Crystal record: CoNiZrSi2 (F222)

This crystal was built from Co2ZrSi2 (I4/mmm) by replacing 50% of the Co by Pd in an ordered pattern, then rearranging the Co and Pd atoms into a pattern of space group F222, then replacing Pd by Ni.

Method
The geometry is from r2SCAN (500 eV cutoff) under symmetry constraints. Values from the hybrid HSE06, PBEsol and the machine-learned potential PET-OMat-S follow a separate relaxation.

Computing times, on virtual CPUs of a shared AMD EPYC server
Method | k-points | One run
r2SCAN | 7×7×7 | 4 min on 1 CPU
PBEsol | 7×7×7 | 2.7 min on 1 CPU
r2SCAN+rVV10 | 7×7×7 | 97 s on 2 CPUs
HSE06 | 7×7×7 | 2.4 min on 16 CPUs
PET-OMat-S | n/a | under 1 s on 1 CPU
One run is the wall time to compute the 15-atom cell from scratch, at fixed geometry with those k-points, plus any analysis of its bands, orbitals and charges, which differs between methods.

The properties listed below are for a state with no moment on Co or Ni. HSE06 tends to make a metal's bands too wide and its moments too large, so a GGA is often nearer to measurement. The density of states is a broadened average over interpolated bands, and can be 20% or more from the value at the Fermi level itself.

Structure
data_CoNiZrSi2
_symmetry_space_group_name_H-M 'F222'
_symmetry_Int_Tables_number 22
_cell_length_a 5.243
_cell_length_b 9.7
_cell_length_c 15.817
_cell_angle_alpha 90
_cell_angle_beta 90
_cell_angle_gamma 90
loop_
_atom_site_label
_atom_site_fract_x
_atom_site_fract_y
_atom_site_fract_z
Si1 0.0029 0.1205 0.1667
Si2 0 0.3799 0
Co1 0.25 0.25 0.0842
Ni1 0.25 0.25 0.75
Ni2 0.25 0.25 0.5823
Co2 0.25 0.25 0.25
Zr1 0 0 0.3333
Zr2 0 0 0

Properties
Property | r2SCAN | HSE06 | PBEsol | PET-OMat-S
Formation energy (eV/atom) | −0.784 | −0.747 | −0.880 | −0.794
Volume per atom (Å³) | 13.41 | 13.28 | 13.26 | 13.65
Bulk modulus (GPa) | n/a | n/a | n/a | 166
Density of states within 0.4 eV of E_F (states/eV per atom) | 0.62 | 0.39 | 0.66 | n/a

It has no band gap in r2SCAN, and the states at the Fermi level are mainly Co d, Zr d and Ni d. It has none in HSE06 either.

Stability
At 0 K, PET-OMat-S finds no imaginary vibration in a supercell of 60 atoms.